Relaxed structures: NiAs2

The outermost plane of As on both faces of a (111) film of NiAs2 was replaced by P, Sb or Bi. The film has 9 atoms in its cell. They relaxed, at the in-plane lattice that an earlier step gave it.

A (111) film of NiAs2, about 10 Å thick, relaxed in PBE (VASP):
9
Lattice="4.1477 0 0 -2.0738 3.592 0 0 0 21.469" pbc="T T F"
As 0 0 6.608
Ni 0 2.395 7.443
As 2.074 1.197 8.142
As 0 2.395 9.958
Ni 2.074 1.197 10.735
As 0 0 11.511
As 2.074 1.197 13.327
Ni 0 0 14.026
As 0 2.395 14.861

A (111) film of NiAs2, about 10 Å thick, with P for the outermost As, relaxed in PBE (VASP):
9
Lattice="4.1477 0 0 -2.0738 3.592 0 0 0 21.2527" pbc="T T F"
P 0 0 6.731
Ni 0 2.395 7.312
As 2.074 1.197 8.028
As 0 2.395 9.863
Ni 2.074 1.197 10.626
As 0 0 11.39
As 2.074 1.197 13.225
Ni 0 0 13.94
P 0 2.395 14.522

A (111) film of NiAs2, about 10 Å thick, with Sb for the outermost As, relaxed in PBE (VASP):
9
Lattice="4.1477 0 0 -2.0738 3.592 0 0 0 21.2527" pbc="T T F"
Sb 0 0 6.119
Ni 0 2.395 7.309
As 2.074 1.197 8.003
As 0 2.395 9.82
Ni 2.074 1.197 10.626
As 0 0 11.432
As 2.074 1.197 13.25
Ni 0 0 13.943
Sb 0 2.395 15.134

A (111) film of NiAs2, about 10 Å thick, with Bi for the outermost As, relaxed in PBE (VASP):
9
Lattice="4.1477 0 0 -2.0738 3.592 0 0 0 21.2527" pbc="T T F"
Bi 0 0 5.902
Ni 0 2.395 7.328
As 2.074 1.197 7.956
As 0 2.395 9.8
Ni 2.074 1.197 10.626
As 0 0 11.452
As 2.074 1.197 13.297
Ni 0 0 13.925
Bi 0 2.395 15.35
